Relaxed structures from a DFT study of interstitial Mg in GeO2 (P3121)

They can include metastable forms and reference structures, such as a clean host or a free molecule. Learned potentials proposed many of the starting structures, and made any amorphous part.

A periodic cell (Ge24MgO48), relaxed in r2SCAN:
73
Lattice="-4.9875 -8.6387 0 -9.9751 0 0 0 0 -11.3487" pbc="T T T"
Ge -8.395 -6.271 -11.264
Ge -1.184 -1.93 -11.252
O -9.091 -4.691 -10.863
O -4.043 -4.784 -10.837
O -6.945 -0.72 -10.822
O -1.677 -0.347 -10.678
O -13.749 -7.388 -9.95
O -6.251 -3.282 -9.914
O -11.294 -3.109 -9.947
O -8.672 -7.277 -9.822
Ge -10.19 -4.406 -9.5
Ge -5.092 -4.543 -9.435
Ge -7.862 -0.134 -9.38
Ge -7.627 -8.579 -9.243
O -11.152 -5.833 -9.133
O -3.77 -1.268 -8.951
O -6.122 -5.832 -8.868
O -8.904 -1.456 -8.931
O -11.684 -8.388 -8.118
O -4.145 -3.975 -8.068
O -9.287 -4.041 -8.02
O -6.626 -8.274 -7.829
Ge -11.088 -6.786 -7.641
Ge -3.654 -2.372 -7.571
Ge -8.723 -2.466 -7.471
Ge -5.985 -6.684 -7.302
O -1.964 -2.462 -7.089
O -9.451 -7.045 -7.017
O -7.03 -2.624 -7.033
O -4.34 -6.844 -6.782
O -11.9 -5.858 -6.415
O -4.509 -1.706 -6.184
O -7.032 -5.85 -6.138
O -9.489 -1.591 -6.15
Ge -8.709 -6.141 -5.683
Ge -6.182 -1.885 -5.669
Ge -1.221 -1.64 -5.716
Ge -13.344 -6.053 -5.394
O -9.436 -4.579 -5.278
O -4.382 -4.591 -5.22
O -6.739 -0.294 -5.182
O -1.855 -0.084 -5.192
O -11.413 -2.648 -4.291
O -13.762 -7.321 -4.203
O -8.837 -7.087 -4.171
O -6.377 -2.897 -4.227
Ge -10.683 -4.237 -4.041
O -12.044 -5.382 -3.941
Ge -5.329 -4.242 -3.79
Ge -12.637 -8.567 -3.695
Ge -7.774 -8.423 -3.714
O -6.285 -5.609 -3.226
O -8.707 -1.252 -3.218
O -3.864 -1.101 -3.237
O -9.689 -3.906 -2.547
O -11.459 -8.122 -2.449
O -4.363 -3.815 -2.362
O -6.682 -8.204 -2.341
Ge -10.784 -6.309 -2.246
Ge -8.837 -2.479 -1.982
Ge -5.964 -6.667 -1.852
Ge -3.748 -2.244 -1.911
O -4.285 -6.942 -1.425
O -7.229 -2.998 -1.392
O -9.241 -7.162 -1.18
O -2.163 -2.519 -1.246
O -4.871 -1.59 -0.65
Mg -10.671 -8.327 -0.576
O -9.526 -1.755 -0.518
O -11.682 -6.46 -0.444
O -6.722 -5.99 -0.389
Ge -13.375 -6.355 -0.007
Ge -6.385 -2.351 -0.012

A periodic cell (Ge24MgO48, charge +1, atomic moments summing to 0.7 μB), relaxed in r2SCAN:
73
Lattice="-4.9875 -8.6387 0 -9.9751 0 0 0 0 -11.3487" pbc="T T T"
Ge -13.502 -6.312 -11.337
Ge -6.216 -2.268 -11.297
Ge -1.136 -1.933 -11.299
O -4.152 -4.742 -10.828
O -9.124 -4.606 -10.756
O -6.777 -0.617 -10.793
O -1.721 -0.357 -10.78
O -8.927 -7.51 -10.272
O -11.345 -3.051 -9.953
O -13.747 -7.378 -9.949
O -6.28 -3.204 -9.842
Ge -5.176 -4.516 -9.397
Ge -10.266 -4.328 -9.408
Ge -7.813 -0.108 -9.395
Ge -2.817 -0.036 -9.435
O -6.251 -5.837 -8.969
O -11.261 -5.737 -9.039
O -3.881 -1.389 -9.037
O -8.861 -1.429 -8.942
O -11.706 -8.34 -8.073
O -6.945 -8.28 -7.954
O -9.326 -3.988 -7.956
O -4.2 -4.05 -8.005
Ge -11.146 -6.737 -7.577
Ge -3.665 -2.419 -7.596
Ge -6.19 -6.76 -7.454
Ge -8.688 -2.419 -7.47
O -9.465 -6.907 -7.074
O -1.967 -2.505 -7.123
O -4.528 -7.052 -6.953
O -6.999 -2.616 -7.03
O -11.982 -6.007 -6.211
O -7.017 -5.892 -6.161
O -4.462 -1.716 -6.188
O -9.492 -1.587 -6.135
Ge -8.7 -6.122 -5.683
Ge -6.131 -1.911 -5.665
Ge -1.229 -1.71 -5.731
Ge -3.647 -6.272 -5.624
O -9.324 -4.523 -5.252
O -4.263 -4.683 -5.179
O -6.699 -0.32 -5.16
O -1.84 -0.135 -5.222
O -11.394 -2.723 -4.283
O -13.705 -7.279 -4.17
O -8.884 -7.119 -4.22
O -6.314 -2.946 -4.241
Ge -10.372 -4.092 -3.904
Ge -7.814 -8.462 -3.78
Ge -5.27 -4.286 -3.786
Ge -12.638 -8.606 -3.715
O -11.493 -5.397 -3.425
O -6.27 -5.645 -3.285
O -3.872 -1.161 -3.279
O -8.688 -1.291 -3.207
O -11.518 -8.132 -2.382
O -9.441 -3.915 -2.404
O -4.278 -3.868 -2.373
O -6.8 -8.206 -2.345
Ge -11.065 -6.418 -2.083
Ge -6.012 -6.694 -1.893
Ge -8.668 -2.425 -1.863
Ge -3.644 -2.29 -1.945
O -4.331 -6.957 -1.427
O -9.419 -6.814 -1.402
O -7.044 -2.907 -1.351
O -2.019 -2.567 -1.349
O -4.667 -1.579 -0.606
O -6.784 -5.966 -0.453
O -9.438 -1.697 -0.451
O -11.773 -6.252 -0.432
Mg -10.273 -8.297 -0.313
Ge -8.469 -6.107 -0.014

A periodic cell (Ge24MgO48, charge +2), relaxed in r2SCAN:
73
Lattice="-4.9875 -8.6387 0 -9.9751 0 0 0 0 -11.3487" pbc="T T T"
O -4.309 -4.776 -10.809
O -9.167 -4.687 -10.839
O -6.679 -0.412 -10.841
O -1.621 -0.304 -10.848
Mg -3.224 -3.121 -10.371
O -13.799 -7.375 -9.989
O -8.785 -7.363 -9.983
O -6.44 -3.094 -9.99
O -11.219 -2.997 -10.046
Ge -7.664 -8.6 -9.464
Ge -5.478 -4.457 -9.455
Ge -10.183 -4.349 -9.451
Ge -7.742 -0.035 -9.468
O -3.56 -1.475 -9.101
O -11.32 -5.613 -9.004
O -8.806 -1.361 -9.01
O -6.449 -5.754 -8.874
O -4.133 -3.854 -8.421
O -11.733 -8.264 -8.074
O -6.776 -8.341 -7.972
O -9.271 -3.943 -8.015
Ge -11.129 -6.682 -7.591
Ge -8.659 -2.36 -7.553
Ge -3.648 -2.38 -7.528
Ge -6.168 -6.78 -7.433
O -9.446 -6.878 -7.112
O -4.455 -6.9 -7.098
O -6.977 -2.594 -7.079
O -2.012 -2.688 -6.993
O -11.94 -5.965 -6.197
O -9.5 -1.627 -6.19
O -4.525 -1.603 -6.245
O -6.978 -6.027 -6.075
Ge -8.688 -6.195 -5.668
Ge -3.63 -6.198 -5.696
Ge -6.189 -1.856 -5.682
Ge -1.174 -1.897 -5.639
O -4.324 -4.62 -5.303
O -9.297 -4.61 -5.204
O -6.768 -0.268 -5.216
O -1.853 -0.33 -5.207
O -13.816 -7.216 -4.272
O -8.892 -7.25 -4.263
O -6.301 -2.909 -4.271
O -11.313 -2.894 -4.185
Ge -12.758 -8.543 -3.803
Ge -7.81 -8.548 -3.792
Ge -10.285 -4.274 -3.782
Ge -5.27 -4.272 -3.844
O -8.777 -1.292 -3.384
O -11.323 -5.601 -3.289
O -6.324 -5.57 -3.294
O -3.873 -1.221 -3.223
O -4.168 -3.946 -2.489
O -11.774 -8.221 -2.37
O -6.774 -8.23 -2.398
O -9.262 -3.918 -2.381
Ge -8.521 -2.372 -2.027
Ge -3.604 -2.38 -1.952
Ge -11.108 -6.662 -1.897
Ge -6.119 -6.663 -1.929
O -4.447 -6.957 -1.464
O -6.856 -2.622 -1.51
O -9.439 -6.927 -1.404
O -2.043 -2.671 -1.15
O -9.268 -1.634 -0.578
O -11.951 -5.964 -0.491
O -6.9 -6.019 -0.472
O -4.416 -2.024 -0.362
Ge -13.607 -6.341 -0.043
Ge -8.584 -6.263 -0.016
Ge -6.176 -2.004 -0.017
Ge -10.899 -1.816 -0.046

A periodic cell (Ge24MgO48, charge +2), relaxed in r2SCAN:
73
Lattice="-4.9875 -8.6387 0 -9.9751 0 0 0 0 -11.3487" pbc="T T T"
Ge -11.05 -1.987 -11.345
O -4.158 -4.729 -10.827
O -9.045 -4.632 -10.814
O -1.653 -0.412 -10.815
O -6.72 -0.427 -10.735
Mg -10.614 -7.411 -10.528
O -13.859 -7.405 -9.975
O -8.656 -7.323 -10.041
O -11.278 -3.119 -9.994
O -6.307 -3.069 -9.996
Ge -5.232 -4.357 -9.461
Ge -10.147 -4.341 -9.454
Ge -7.927 -0.128 -9.403
Ge -2.662 -0.049 -9.43
O -10.991 -5.897 -9.123
O -6.289 -5.694 -9.014
O -3.828 -1.285 -8.984
O -8.907 -1.467 -8.917
O -11.696 -8.271 -8.202
O -4.258 -3.939 -8.057
O -6.722 -8.274 -8.006
O -9.295 -4.037 -7.952
Ge -3.654 -2.358 -7.571
Ge -11.112 -6.749 -7.513
Ge -6.14 -6.678 -7.544
Ge -8.664 -2.468 -7.453
O -4.461 -6.895 -7.06
O -6.958 -2.611 -7.084
O -1.967 -2.548 -7.104
O -9.471 -7.026 -6.971
O -11.972 -5.883 -6.27
O -6.992 -5.937 -6.194
O -4.469 -1.638 -6.186
O -9.464 -1.684 -6.103
Ge -3.651 -6.142 -5.684
Ge -6.138 -1.877 -5.697
Ge -1.193 -1.85 -5.677
Ge -8.637 -6.209 -5.632
O -6.809 -0.296 -5.289
O -9.293 -4.629 -5.211
O -4.23 -4.554 -5.21
O -1.815 -0.271 -5.207
O -13.735 -7.184 -4.261
O -11.342 -2.892 -4.257
O -6.326 -2.893 -4.265
O -8.797 -7.19 -4.162
Ge -12.727 -8.564 -3.831
Ge -7.78 -8.584 -3.775
Ge -10.253 -4.188 -3.799
Ge -5.249 -4.205 -3.805
O -6.24 -5.61 -3.4
O -3.821 -1.276 -3.273
O -8.805 -1.204 -3.263
O -11.308 -5.5 -3.238
O -11.601 -8.231 -2.495
O -6.755 -8.226 -2.375
O -9.209 -3.887 -2.407
O -4.284 -3.891 -2.357
Ge -11.056 -6.656 -1.968
Ge -5.983 -6.691 -2.047
Ge -8.579 -2.316 -1.916
Ge -3.598 -2.339 -1.884
O -4.332 -6.957 -1.501
O -6.898 -2.561 -1.458
O -1.925 -2.616 -1.407
O -9.535 -6.971 -1.072
O -6.723 -5.933 -0.599
O -4.423 -1.641 -0.465
O -11.886 -6.297 -0.392
O -9.368 -1.72 -0.447
Ge -3.66 -6.319 -0.01
Ge -8.331 -6.13 -0.023
Ge -6.084 -1.998 -0.015

A periodic cell (Ge24MgO48), relaxed in r2SCAN:
73
Lattice="-4.9875 -8.6387 0 -9.9751 0 0 0 0 -11.3487" pbc="T T T"
O -1.804 -0.548 -10.899
O -6.463 -0.377 -10.923
O -8.932 -4.64 -10.824
Ge -5.016 -6.946 -10.674
O -4.525 -5.028 -10.582
Mg -12.562 -5.304 -10.415
O -11.356 -3.292 -10.163
O -8.753 -7.299 -10.059
O -13.188 -7.138 -10.022
O -6.373 -2.911 -9.922
Ge -12.442 -8.617 -9.524
Ge -7.747 -8.63 -9.519
Ge -10 -4.266 -9.494
Ge -5.427 -4.242 -9.294
O -11.093 -5.594 -9
O -3.836 -1.277 -8.976
O -8.648 -1.184 -9.013
O -6.589 -5.376 -8.614
O -11.461 -8.307 -8.075
O -6.774 -8.261 -8.086
O -4.164 -3.883 -8.102
O -9.215 -3.754 -8.032
Ge -10.96 -6.7 -7.59
Ge -3.586 -2.307 -7.566
Ge -8.501 -2.207 -7.582
Ge -6.162 -6.708 -7.525
O -4.431 -6.905 -7.21
O -1.882 -2.531 -7.178
O -9.279 -6.784 -7.123
O -6.844 -2.511 -7.084
O -11.901 -6.005 -6.281
O -9.374 -1.552 -6.197
O -4.369 -1.66 -6.122
O -6.825 -6.17 -5.984
Ge -13.571 -6.269 -5.78
Ge -11.046 -1.884 -5.743
Ge -8.537 -6.235 -5.609
Ge -6.045 -1.888 -5.627
O -4.229 -4.695 -5.308
O -9.111 -4.634 -5.185
O -1.789 -0.369 -5.228
O -6.683 -0.333 -5.122
O -13.785 -7.304 -4.362
O -11.245 -2.981 -4.38
O -8.881 -7.38 -4.318
O -6.28 -3.039 -4.313
Ge -5.233 -4.392 -3.887
Ge -10.212 -4.3 -3.836
Ge -2.825 -0.05 -3.831
Ge -12.72 -8.574 -3.747
O -11.207 -5.693 -3.481
O -6.25 -5.733 -3.391
O -3.887 -1.37 -3.328
O -8.761 -1.295 -3.283
O -4.193 -4.072 -2.5
O -6.787 -8.338 -2.448
O -9.22 -3.94 -2.414
O -11.82 -8.132 -2.314
Ge -6.047 -6.8 -2
Ge -3.582 -2.506 -2.012
Ge -11.13 -6.545 -1.906
Ge -8.573 -2.386 -1.907
O -1.872 -2.627 -1.617
O -9.43 -6.966 -1.507
O -6.885 -2.614 -1.454
O -4.555 -7.099 -1.147
O -6.941 -6.02 -0.658
O -11.638 -5.509 -0.66
O -4.309 -2.028 -0.471
O -9.42 -1.805 -0.458
Ge -8.6 -6.254 -0.142
Ge -11.127 -2.073 -0.116
Ge -6.016 -2 -0.05

A periodic cell (Ge24MgO48, charge +1, atomic moments summing to 0.8 μB), relaxed in r2SCAN:
73
Lattice="-4.9875 -8.6387 0 -9.9751 0 0 0 0 -11.3487" pbc="T T T"
Ge -5.062 -6.671 -10.857
O -6.689 -0.375 -10.949
O -1.687 -0.47 -10.825
O -4.388 -4.878 -10.72
O -8.797 -4.675 -10.682
Mg -12.394 -5.363 -10.582
O -11.323 -3.354 -10.246
O -8.918 -7.424 -10.1
O -13.369 -7.078 -10.033
O -6.331 -2.9 -9.897
Ge -12.616 -8.584 -9.531
Ge -9.976 -4.258 -9.455
Ge -2.819 -0.007 -9.53
Ge -5.297 -4.189 -9.34
O -11.143 -5.539 -8.971
O -3.774 -1.388 -9.003
O -8.764 -1.184 -8.981
O -6.247 -5.64 -8.934
O -11.591 -8.253 -8.124
O -6.796 -8.237 -8.132
O -4.186 -3.916 -8.011
O -9.197 -3.761 -7.986
Ge -11.04 -6.678 -7.591
Ge -6.135 -6.731 -7.52
Ge -3.548 -2.335 -7.53
Ge -8.514 -2.194 -7.547
O -9.347 -6.791 -7.169
O -4.45 -6.986 -7.077
O -1.852 -2.582 -7.141
O -6.84 -2.487 -7.106
O -11.921 -6.008 -6.223
O -6.911 -5.965 -6.145
O -9.359 -1.562 -6.136
O -4.36 -1.638 -6.13
Ge -13.582 -6.271 -5.689
Ge -8.597 -6.192 -5.683
Ge -11.036 -1.888 -5.713
Ge -6.04 -1.876 -5.645
O -1.809 -0.352 -5.302
O -4.252 -4.704 -5.218
O -9.215 -4.631 -5.18
O -6.695 -0.319 -5.156
O -8.877 -7.362 -4.399
O -13.759 -7.289 -4.256
O -6.301 -3 -4.314
O -11.268 -2.936 -4.31
Ge -2.833 -0.039 -3.895
Ge -5.285 -4.354 -3.828
Ge -10.251 -4.276 -3.793
Ge -12.7 -8.604 -3.75
O -6.378 -5.657 -3.356
O -3.899 -1.338 -3.356
O -11.274 -5.629 -3.316
O -8.746 -1.304 -3.264
O -6.712 -8.379 -2.553
O -4.283 -3.993 -2.421
O -9.252 -3.944 -2.371
O -11.7 -8.223 -2.346
Ge -6.201 -6.788 -2.019
Ge -10.835 -6.733 -1.997
Ge -3.651 -2.415 -1.983
Ge -8.567 -2.396 -1.893
O -9.084 -7.007 -1.751
O -1.969 -2.669 -1.512
O -6.896 -2.671 -1.417
O -4.613 -6.966 -1.245
O -6.971 -6.218 -0.481
O -9.422 -1.775 -0.469
O -4.383 -1.814 -0.485
O -10.94 -6.033 -0.372
Ge -8.821 -6.285 -0.124
Ge -11.119 -2.024 -0.099
Ge -6.078 -1.953 -0.03

A periodic cell (Ge54MgO108, charge +2), relaxed in r2SCAN:
163
Lattice="7.4813 -4.3193 -11.3487 0 8.6387 -11.3487 7.4813 4.3193 11.3487" pbc="T T T"
O 8.024 2.571 -17.447
Ge 6.328 2.378 -16.994
O 5.729 3.961 -16.517
O 6.143 1.317 -15.598
O 3.683 5.663 -15.61
O 8.672 5.67 -15.639
Ge 9.705 4.323 -15.166
Ge 7.211 0.003 -15.126
Ge 4.714 4.325 -15.117
O 8.674 2.992 -14.658
O 11.171 7.285 -14.676
O 6.166 7.332 -14.628
O 10.739 4.664 -13.776
O 8.217 0.367 -13.72
O 5.713 4.702 -13.706
Ge 8.861 1.938 -13.252
Ge 11.381 6.226 -13.276
Ge 6.36 6.265 -13.234
O 3.032 5.983 -12.769
O 8.033 6.025 -12.759
O 5.561 1.694 -12.75
O 10.563 6.917 -11.869
O 8.055 2.629 -11.84
O 5.511 6.976 -11.838
Ge 6.381 2.392 -11.353
Ge 3.862 6.6 -11.361
Ge 8.897 6.683 -11.369
Ge 8.743 -2.003 -11.338
O 10.714 3.94 -10.857
O 13.23 8.234 -10.861
O 8.279 8.267 -10.877
O 8.274 -0.407 -10.815
O 5.738 3.954 -10.848
O 3.205 8.188 -10.798
O 8.528 -3.111 -9.968
O 11.184 1.275 -9.987
O 8.674 5.649 -9.957
O 6.198 1.333 -9.948
O 3.669 5.606 -9.93
O 13.654 5.601 -9.937
Ge 9.706 4.311 -9.451
Ge 12.209 8.607 -9.469
Ge 7.224 0.006 -9.438
Ge 4.731 4.279 -9.436
Ge 2.034 8.503 -9.441
Ge 7.321 8.598 -9.447
O 6.18 -1.334 -8.979
O 8.663 2.981 -8.964
O 11.159 7.285 -8.981
O 6.172 7.357 -8.97
O 3.696 2.953 -8.936
O 1.081 7.193 -8.871
O 3.382 9.115 -8.419
O 10.721 4.672 -8.055
O 13.221 8.981 -8.068
O 8.254 0.357 -8.049
O 5.732 4.698 -8.045
O 8.269 9.008 -8.037
Ge 6.353 -2.405 -7.585
Ge 8.858 1.938 -7.551
Ge 11.355 6.24 -7.57
Ge 6.362 6.267 -7.572
Ge 3.885 1.9 -7.528
Ge 1.335 6.122 -7.461
O 8.041 -2.643 -7.111
O 10.541 1.708 -7.083
O 3.046 6.016 -7.081
O 8.039 6.045 -7.099
O 13.029 6.011 -7.072
O 5.559 1.674 -7.029
O 5.522 10.271 -7.033
O 10.465 -1.624 -6.256
O 5.573 -1.709 -6.161
O 5.535 6.97 -6.179
O 10.54 6.952 -6.173
O 3.073 2.611 -6.128
O 8.039 2.628 -6.146
O 13.045 2.625 -6.134
Ge 3.897 -1.939 -5.672
Ge 8.805 -1.917 -5.696
Ge 11.359 2.398 -5.677
Ge 3.87 6.717 -5.68
Ge 8.866 6.722 -5.689
Ge 1.396 2.388 -5.646
Ge 6.37 2.399 -5.638
O 3.191 8.293 -5.266
O 3.246 -0.372 -5.2
O 8.197 -0.345 -5.201
O 0.765 3.96 -5.168
O 5.717 3.965 -5.163
O 10.755 3.98 -5.206
O 8.221 8.283 -5.195
O 11.156 1.32 -4.286
O 3.686 5.69 -4.255
O 8.673 5.66 -4.289
O 6.184 9.962 -4.256
O 1.216 1.333 -4.24
O 6.19 1.386 -4.19
Ge 2.242 -0.024 -3.795
Ge 7.216 0.011 -3.776
Ge 12.203 -0.013 -3.809
Ge 4.74 4.377 -3.757
Ge 9.744 4.351 -3.81
Ge 7.215 8.615 -3.784
O 8.73 2.979 -3.357
O 13.652 2.976 -3.322
O 6.179 7.278 -3.295
O 11.159 7.309 -3.285
O 8.67 11.628 -3.276
O 3.652 3.089 -3.196
O 13.229 0.331 -2.412
O 3.309 0.356 -2.423
O 8.236 0.374 -2.375
O 10.729 4.684 -2.384
O 8.215 8.977 -2.373
O 5.752 4.676 -2.342
Ge 8.999 1.908 -1.994
Ge 3.853 1.935 -1.912
Ge 13.84 1.907 -1.938
Ge 11.368 6.248 -1.887
Ge 6.392 6.257 -1.871
Ge 8.831 10.547 -1.891
O 0.57 1.689 -1.465
O 10.642 1.669 -1.44
O 3.051 5.989 -1.405
O 8.06 6.001 -1.388
O 5.566 10.297 -1.415
O 5.387 1.633 -1.048
O 8.196 2.664 -0.586
O 13.092 2.588 -0.489
O 5.551 6.942 -0.477
O 10.559 6.939 -0.475
O 8.048 11.232 -0.459
O 3.025 2.307 -0.343
Ge 11.412 2.373 -0.003
Ge 6.584 2.494 -0.019
Ge 3.87 6.707 -0.017
Ge 8.889 6.691 0.012
Ge 6.36 10.977 0.008
O 10.772 3.937 0.482
O 5.913 4.019 0.513
O 8.244 8.252 0.508
Mg 4.288 1.213 0.952
O 6.272 1.321 1.338
O 11.181 1.308 1.384
O 8.702 5.621 1.405
Ge 9.763 4.305 1.885
Ge 4.849 4.388 1.884
Ge 7.207 8.583 1.896
O 3.973 2.859 2.239
O 8.698 2.97 2.352
O 6.181 7.236 2.382
O 10.749 4.652 3.309
O 8.202 8.898 3.333
O 5.74 4.673 3.359
Ge 8.898 1.948 3.782
Ge 3.882 1.951 3.806
Ge 6.397 6.249 3.832
O 10.565 1.695 4.265
O 8.067 5.99 4.305
O 8.042 2.627 5.168
Ge 6.384 2.368 5.688
O 5.724 3.934 6.133

A periodic cell (Ge54MgO108), relaxed in r2SCAN:
163
Lattice="7.4813 -4.3193 -11.3487 0 8.6387 -11.3487 7.4813 4.3193 11.3487" pbc="T T T"
O 5.783 4.757 -19.332
O 8.117 2.651 -17.485
Ge 6.445 2.435 -16.995
O 5.75 3.985 -16.548
O 3.653 5.64 -15.691
O 6.218 1.358 -15.618
O 8.733 5.707 -15.58
Ge 4.695 4.321 -15.168
Ge 7.245 0.017 -15.116
Ge 9.78 4.407 -15.011
O 6.246 7.24 -14.726
O 11.268 7.233 -14.747
O 8.713 3.062 -14.594
O 5.674 4.672 -13.755
O 8.277 0.393 -13.737
O 10.712 4.805 -13.581
Ge 6.379 6.225 -13.286
Ge 8.887 1.963 -13.226
Ge 11.414 6.392 -13.172
O 5.538 1.615 -12.82
O 3.056 5.984 -12.819
O 7.88 5.919 -12.452
O 5.451 7.034 -11.982
O 10.906 7.391 -11.897
O 8.01 2.603 -11.826
Ge 6.323 2.321 -11.405
Ge 3.818 6.731 -11.414
O 8.223 -0.361 -10.899
O 5.591 3.851 -10.946
O 10.922 3.918 -10.851
O 3.233 8.299 -10.864
O 13.537 8.315 -10.781
Ge 7.434 6.006 -10.625
O 7.947 7.946 -10.564
Mg 9.872 7.623 -10.381
O 6.15 1.303 -9.974
O 11.206 1.297 -9.964
O 3.675 5.675 -9.999
O 13.711 5.66 -9.96
O 9.211 5.802 -9.963
O 8.699 -2.944 -9.928
Ge 7.229 0.006 -9.488
Ge 4.685 4.323 -9.504
Ge 9.938 4.305 -9.454
Ge 12.444 8.671 -9.468
Ge 2.249 8.67 -9.446
Ge 7.035 8.723 -9.277
O 6.218 -1.336 -8.959
O 3.64 3.005 -8.979
O 8.762 3.078 -8.98
O 1.205 7.34 -8.956
O 11.324 7.363 -8.96
O 5.864 7.59 -8.607
O 8.249 0.411 -8.108
O 5.662 4.699 -8.075
O 8.303 9.053 -8.077
O 10.94 4.642 -8.033
O 3.233 9.037 -8.026
Ge 3.874 1.956 -7.58
Ge 8.887 1.971 -7.604
Ge 11.453 6.246 -7.554
Ge 1.424 6.28 -7.562
Ge 6.452 -2.319 -7.511
Ge 6.242 6.261 -7.498
O 7.976 6.07 -7.182
O 5.554 1.703 -7.12
O 10.554 1.704 -7.109
O 13.127 6.093 -7.077
O 8.116 -2.598 -7.043
O 3.096 6.092 -7.048
O 10.618 -1.657 -6.171
O 3.075 2.633 -6.157
O 8.043 2.64 -6.203
O 13.048 2.641 -6.177
O 10.508 6.95 -6.249
O 5.588 -1.624 -6.143
O 5.556 6.784 -5.963
Ge 8.83 6.692 -5.762
Ge 3.906 -1.892 -5.695
Ge 1.402 2.396 -5.666
Ge 6.375 2.369 -5.703
Ge 11.372 2.387 -5.701
Ge 8.96 -1.905 -5.647
Ge 3.845 6.704 -5.563
O 3.261 -0.34 -5.181
O 8.28 -0.338 -5.227
O 5.722 3.924 -5.207
O 10.708 3.941 -5.211
O 0.75 3.956 -5.183
O 8.217 8.255 -5.24
O 3.317 8.299 -5.053
O 8.636 5.621 -4.371
O 1.204 1.34 -4.265
O 6.186 1.293 -4.315
O 11.185 1.325 -4.305
O 6.201 9.959 -4.301
O 3.603 5.567 -4.233
Ge 2.232 -0.004 -3.783
Ge 7.246 -0.027 -3.828
Ge 12.23 -0.009 -3.818
Ge 4.718 4.275 -3.798
Ge 9.675 4.308 -3.827
Ge 7.217 8.608 -3.825
O 11.156 7.276 -3.368
O 3.707 2.923 -3.308
O 8.604 3.008 -3.306
O 13.664 3.031 -3.255
O 6.171 7.295 -3.301
O 8.658 11.623 -3.328
O 3.238 0.33 -2.366
O 8.235 0.342 -2.417
O 13.232 0.368 -2.408
O 5.763 4.643 -2.42
O 10.681 4.672 -2.425
O 8.267 8.956 -2.449
Ge 11.35 6.229 -1.957
Ge 8.863 10.531 -1.952
Ge 3.887 1.895 -1.887
Ge 8.844 1.914 -1.941
Ge 13.865 1.921 -1.894
Ge 6.415 6.204 -1.939
O 10.538 1.744 -1.498
O 8.097 5.989 -1.465
O 5.65 10.328 -1.452
O 0.581 1.696 -1.413
O 5.568 1.685 -1.405
O 3.081 6.025 -1.406
O 13.035 2.535 -0.453
O 3.076 2.626 -0.497
O 5.643 6.857 -0.498
O 10.559 6.915 -0.533
O 8.127 11.21 -0.504
O 8.079 2.481 -0.447
Ge 11.341 2.308 -0.044
Ge 1.4 2.393 -0.011
Ge 6.378 2.383 -0.002
Ge 3.967 6.658 -0.02
Ge 8.882 6.7 -0.048
Ge 6.439 11.012 -0.04
O 10.764 3.861 0.528
O 5.799 3.977 0.463
O 8.265 8.266 0.462
O 11.126 1.067 1.243
O 8.693 5.636 1.349
O 6.093 1.429 1.459
Ge 4.788 4.31 1.88
Ge 9.73 4.324 1.881
Ge 7.275 8.651 1.877
O 3.733 2.994 2.369
O 8.667 3.017 2.384
O 6.233 7.322 2.374
O 5.786 4.692 3.286
O 10.733 4.701 3.283
O 8.292 9.028 3.277
Ge 3.932 1.946 3.773
Ge 8.897 1.985 3.797
Ge 6.402 6.265 3.778
O 10.596 1.778 4.209
O 5.615 1.718 4.254
O 8.075 6.029 4.269
O 8.093 2.649 5.213
Ge 6.41 2.41 5.68
O 5.805 3.991 6.145
